Relaxed structures: Al5N2As3

In Al5N2As3, every As atom was replaced by P or Sb. Each began in the structure of Al5N2As3, and the atoms and the lattice relaxed within its symmetry.

Al5N2As3 (R3m), relaxed in optB88-vdW (VASP):
{"group": "R3m", "cell": {"a": 3.666, "c": 45.859}, "sites": [["Al", "3a", 0, 0, 0.1943], ["Al", "3a", 0, 0, 0.3995], ["Al", "3a", 0, 0, 0.604], ["Al", "3a", 0, 0, 0.8089], ["Al", "3a", 0, 0, 0.9896], ["As", "3a", 0, 0, 0.3463], ["As", "3a", 0, 0, 0.5508], ["As", "3a", 0, 0, 0.7554], ["N", "3a", 0, 0, 0.1529], ["N", "3a", 0, 0, 0.9483]]}

Al5N2As3 (R3m), relaxed in BEEF-vdW (VASP):
{"group": "R3m", "cell": {"a": 3.678, "c": 45.985}, "sites": [["Al", "3a", 0, 0, 0.0104], ["Al", "3a", 0, 0, 0.1911], ["Al", "3a", 0, 0, 0.3959], ["Al", "3a", 0, 0, 0.6005], ["Al", "3a", 0, 0, 0.8057], ["As", "3a", 0, 0, 0.2446], ["As", "3a", 0, 0, 0.4492], ["As", "3a", 0, 0, 0.6538], ["N", "3a", 0, 0, 0.0517], ["N", "3a", 0, 0, 0.8471]]}

Al5N2As3 (R3m), relaxed in HSE03 (our DFT code):
{"group": "R3m", "cell": {"a": 3.64, "c": 45.468}, "sites": [["Al", "3a", 0, 0, 0.0103], ["Al", "3a", 0, 0, 0.1912], ["Al", "3a", 0, 0, 0.396], ["Al", "3a", 0, 0, 0.6005], ["Al", "3a", 0, 0, 0.8056], ["As", "3a", 0, 0, 0.2445], ["As", "3a", 0, 0, 0.4492], ["As", "3a", 0, 0, 0.6538], ["N", "3a", 0, 0, 0.0517], ["N", "3a", 0, 0, 0.8471]]}

Al5N2As3 (R3m), relaxed in rev-vdW-DF2 (CP2K):
{"group": "R3m", "cell": {"a": 3.669, "c": 45.876}, "sites": [["Al", "3a", 0, 0, 0.0103], ["Al", "3a", 0, 0, 0.1912], ["Al", "3a", 0, 0, 0.3959], ["Al", "3a", 0, 0, 0.6005], ["Al", "3a", 0, 0, 0.8057], ["As", "3a", 0, 0, 0.2447], ["As", "3a", 0, 0, 0.4493], ["As", "3a", 0, 0, 0.6538], ["N", "3a", 0, 0, 0.0516], ["N", "3a", 0, 0, 0.8471]]}

Al5N2P3 (R3m), relaxed in optB88-vdW (VASP):
{"group": "R3m", "cell": {"a": 3.57, "c": 44.477}, "sites": [["Al", "3a", 0, 0, 0.0087], ["Al", "3a", 0, 0, 0.1926], ["Al", "3a", 0, 0, 0.3966], ["Al", "3a", 0, 0, 0.6004], ["Al", "3a", 0, 0, 0.8047], ["N", "3a", 0, 0, 0.0515], ["N", "3a", 0, 0, 0.8475], ["P", "3a", 0, 0, 0.2454], ["P", "3a", 0, 0, 0.4494], ["P", "3a", 0, 0, 0.6533]]}

Al5N2P3 (R3m), relaxed in BEEF-vdW (VASP):
{"group": "R3m", "cell": {"a": 3.577, "c": 44.529}, "sites": [["Al", "3a", 0, 0, 0.1953], ["Al", "3a", 0, 0, 0.3996], ["Al", "3a", 0, 0, 0.6034], ["Al", "3a", 0, 0, 0.8074], ["Al", "3a", 0, 0, 0.9914], ["N", "3a", 0, 0, 0.1524], ["N", "3a", 0, 0, 0.9486], ["P", "3a", 0, 0, 0.3467], ["P", "3a", 0, 0, 0.5506], ["P", "3a", 0, 0, 0.7545]]}

Al5N2P3 (R3m), relaxed in r2SCAN+SOC (our DFT code):
{"group": "R3m", "cell": {"a": 3.552, "c": 44.308}, "sites": [["Al", "3a", 0, 0, 0.0088], ["Al", "3a", 0, 0, 0.1925], ["Al", "3a", 0, 0, 0.3965], ["Al", "3a", 0, 0, 0.6004], ["Al", "3a", 0, 0, 0.8048], ["N", "3a", 0, 0, 0.0515], ["N", "3a", 0, 0, 0.8475], ["P", "3a", 0, 0, 0.2454], ["P", "3a", 0, 0, 0.4493], ["P", "3a", 0, 0, 0.6533]]}

Al5N2P3 (R3m), relaxed in HSE06 (our DFT code):
{"group": "R3m", "cell": {"a": 3.546, "c": 44.301}, "sites": [["Al", "3a", 0, 0, 0.1952], ["Al", "3a", 0, 0, 0.3996], ["Al", "3a", 0, 0, 0.6035], ["Al", "3a", 0, 0, 0.8076], ["Al", "3a", 0, 0, 0.9911], ["N", "3a", 0, 0, 0.1525], ["N", "3a", 0, 0, 0.9485], ["P", "3a", 0, 0, 0.3466], ["P", "3a", 0, 0, 0.5507], ["P", "3a", 0, 0, 0.7547]]}

Al5N2P3 (R3m), relaxed in HSE03 (our DFT code):
{"group": "R3m", "cell": {"a": 3.548, "c": 44.321}, "sites": [["Al", "3a", 0, 0, 0.1952], ["Al", "3a", 0, 0, 0.3996], ["Al", "3a", 0, 0, 0.6035], ["Al", "3a", 0, 0, 0.8076], ["Al", "3a", 0, 0, 0.9911], ["N", "3a", 0, 0, 0.1525], ["N", "3a", 0, 0, 0.9485], ["P", "3a", 0, 0, 0.3466], ["P", "3a", 0, 0, 0.5507], ["P", "3a", 0, 0, 0.7547]]}

Al5N2P3 (R3m), relaxed in rev-vdW-DF2 (CP2K):
{"group": "R3m", "cell": {"a": 3.573, "c": 44.459}, "sites": [["Al", "3a", 0, 0, 0.0086], ["Al", "3a", 0, 0, 0.1926], ["Al", "3a", 0, 0, 0.3966], ["Al", "3a", 0, 0, 0.6004], ["Al", "3a", 0, 0, 0.8046], ["N", "3a", 0, 0, 0.0514], ["N", "3a", 0, 0, 0.8475], ["P", "3a", 0, 0, 0.2455], ["P", "3a", 0, 0, 0.4495], ["P", "3a", 0, 0, 0.6533]]}

Al5N2P3 (R3m), held on the lattice of Al5N2As3, relaxed in r2SCAN (our DFT code):
{"group": "R3m", "cell": {"a": 3.643, "c": 45.403}, "sites": [["Al", "3a", 0, 0, 0.0086], ["Al", "3a", 0, 0, 0.1927], ["Al", "3a", 0, 0, 0.3967], ["Al", "3a", 0, 0, 0.6004], ["Al", "3a", 0, 0, 0.8046], ["N", "3a", 0, 0, 0.051], ["N", "3a", 0, 0, 0.847], ["P", "3a", 0, 0, 0.2457], ["P", "3a", 0, 0, 0.4497], ["P", "3a", 0, 0, 0.6536]]}

Al5N2P3 (R3m), held on the lattice of Al5N2As3, relaxed in PBEsol (our DFT code):
{"group": "R3m", "cell": {"a": 3.625, "c": 45.656}, "sites": [["Al", "3a", 0, 0, 0.0089], ["Al", "3a", 0, 0, 0.1925], ["Al", "3a", 0, 0, 0.3966], ["Al", "3a", 0, 0, 0.6004], ["Al", "3a", 0, 0, 0.8048], ["N", "3a", 0, 0, 0.0512], ["N", "3a", 0, 0, 0.8472], ["P", "3a", 0, 0, 0.2455], ["P", "3a", 0, 0, 0.4495], ["P", "3a", 0, 0, 0.6535]]}

Al5N2P3 (R3m), held on the lattice of Al5N2As3, relaxed in optB88-vdW (VASP):
{"group": "R3m", "cell": {"a": 3.666, "c": 45.857}, "sites": [["Al", "3a", 0, 0, 0.1954], ["Al", "3a", 0, 0, 0.3996], ["Al", "3a", 0, 0, 0.6032], ["Al", "3a", 0, 0, 0.8072], ["Al", "3a", 0, 0, 0.9915], ["N", "3a", 0, 0, 0.153], ["N", "3a", 0, 0, 0.9492], ["P", "3a", 0, 0, 0.3464], ["P", "3a", 0, 0, 0.5503], ["P", "3a", 0, 0, 0.7541]]}

Al5N2P3 (R3m), held on the lattice of Al5N2As3, relaxed in BEEF-vdW (VASP):
{"group": "R3m", "cell": {"a": 3.679, "c": 45.983}, "sites": [["Al", "3a", 0, 0, 0.0084], ["Al", "3a", 0, 0, 0.1929], ["Al", "3a", 0, 0, 0.3968], ["Al", "3a", 0, 0, 0.6004], ["Al", "3a", 0, 0, 0.8045], ["N", "3a", 0, 0, 0.0508], ["N", "3a", 0, 0, 0.8469], ["P", "3a", 0, 0, 0.246], ["P", "3a", 0, 0, 0.4498], ["P", "3a", 0, 0, 0.6535]]}

Al5N2P3 (R3m), held on the lattice of Al5N2As3, relaxed in rev-vdW-DF2 (CP2K):
{"group": "R3m", "cell": {"a": 3.67, "c": 45.874}, "sites": [["Al", "3a", 0, 0, 0.1954], ["Al", "3a", 0, 0, 0.3996], ["Al", "3a", 0, 0, 0.6033], ["Al", "3a", 0, 0, 0.8072], ["Al", "3a", 0, 0, 0.9915], ["N", "3a", 0, 0, 0.153], ["N", "3a", 0, 0, 0.9492], ["P", "3a", 0, 0, 0.3464], ["P", "3a", 0, 0, 0.5502], ["P", "3a", 0, 0, 0.7541]]}
